Relaxed structures: Pb8SSe3Te4

In Pb8SSe3Te4, one Se atom in 6 was replaced by Cl or Sb. All runs used one cell of 32 atoms, in which the atoms and the lattice relaxed.

Cl substituting for Se in Pb8SSe3Te4 (R-3m), 1 in 6, relaxed in r2SCAN:
{"group": "C2/m", "cell": {"a": 15.605, "b": 9.023, "c": 15.362, "beta": 109.85}, "sites": [["Cl", "2d", 0, 0.5, 0.5], ["Pb", "4i", 0.126, 0.5, 0.8848], ["Pb", "4i", 0.1263, 0, 0.3851], ["Pb", "4i", 0.127, 0, 0.8851], ["Pb", "4i", 0.1313, 0.5, 0.3806], ["Pb", "8j", 0.1195, 0.2516, 0.1138], ["Pb", "8j", 0.1233, 0.2403, 0.6176], ["S", "2b", 0, 0.5, 0], ["S", "2c", 0, 0, 0.5], ["Se", "2a", 0, 0, 0], ["Se", "4e", 0.25, 0.25, 0], ["Se", "4f", 0.25, 0.25, 0.5], ["Te", "4i", 0.2487, 0, 0.7471], ["Te", "4i", 0.2496, 0.5, 0.7496], ["Te", "8j", 0.0001, 0.2501, 0.2502]]}

Cl substituting for Se in Pb8SSe3Te4 (R-3m), 1 in 6, relaxed in PBEsol:
{"group": "C2/m", "cell": {"a": 15.389, "b": 8.88, "c": 15.182, "beta": 109.73}, "sites": [["Cl", "2d", 0, 0.5, 0.5], ["Pb", "4i", 0.126, 0.5, 0.8852], ["Pb", "4i", 0.1262, 0, 0.3854], ["Pb", "4i", 0.1271, 0, 0.8849], ["Pb", "4i", 0.1309, 0.5, 0.3812], ["Pb", "8j", 0.1196, 0.2521, 0.1136], ["Pb", "8j", 0.1229, 0.2409, 0.6171], ["S", "2b", 0, 0.5, 0], ["S", "2c", 0, 0, 0.5], ["Se", "2a", 0, 0, 0], ["Se", "4e", 0.25, 0.25, 0], ["Se", "4f", 0.25, 0.25, 0.5], ["Te", "4i", 0.2491, 0, 0.7478], ["Te", "4i", 0.2497, 0.5, 0.7496], ["Te", "8j", 0.0001, 0.2502, 0.2502]]}

Sb substituting for Se in Pb8SSe3Te4 (R-3m), 1 in 6, relaxed in r2SCAN:
{"group": "C2/m", "cell": {"a": 15.486, "b": 8.934, "c": 15.575, "beta": 109.33}, "sites": [["Pb", "4i", 0.1258, 0.5, 0.8855], ["Pb", "4i", 0.1262, 0, 0.3827], ["Pb", "4i", 0.1275, 0, 0.8832], ["Pb", "4i", 0.1291, 0.5, 0.3828], ["Pb", "8j", 0.1207, 0.2524, 0.1155], ["Pb", "8j", 0.1212, 0.2437, 0.6156], ["S", "2b", 0, 0.5, 0], ["S", "2c", 0, 0, 0.5], ["Sb", "2d", 0, 0.5, 0.5], ["Se", "2a", 0, 0, 0], ["Se", "4e", 0.25, 0.25, 0], ["Se", "4f", 0.25, 0.25, 0.5], ["Te", "4i", 0.2477, 0.5, 0.2436], ["Te", "4i", 0.2495, 0, 0.2492], ["Te", "8j", 0.0001, 0.2495, 0.7507]]}

Sb substituting for Se in Pb8SSe3Te4 (R-3m), 1 in 6, relaxed in PBEsol:
{"group": "C2/m", "cell": {"a": 15.277, "b": 8.81, "c": 15.372, "beta": 109.32}, "sites": [["Pb", "4i", 0.1259, 0.5, 0.8855], ["Pb", "4i", 0.126, 0, 0.3836], ["Pb", "4i", 0.1276, 0, 0.8835], ["Pb", "4i", 0.1294, 0.5, 0.3826], ["Pb", "8j", 0.1204, 0.2527, 0.1151], ["Pb", "8j", 0.1215, 0.2432, 0.6158], ["S", "2b", 0, 0.5, 0], ["S", "2c", 0, 0, 0.5], ["Sb", "2d", 0, 0.5, 0.5], ["Se", "2a", 0, 0, 0], ["Se", "4e", 0.25, 0.25, 0], ["Se", "4f", 0.25, 0.25, 0.5], ["Te", "4i", 0.2478, 0.5, 0.2438], ["Te", "4i", 0.2496, 0, 0.2493], ["Te", "8j", 0.0001, 0.2496, 0.7506]]}
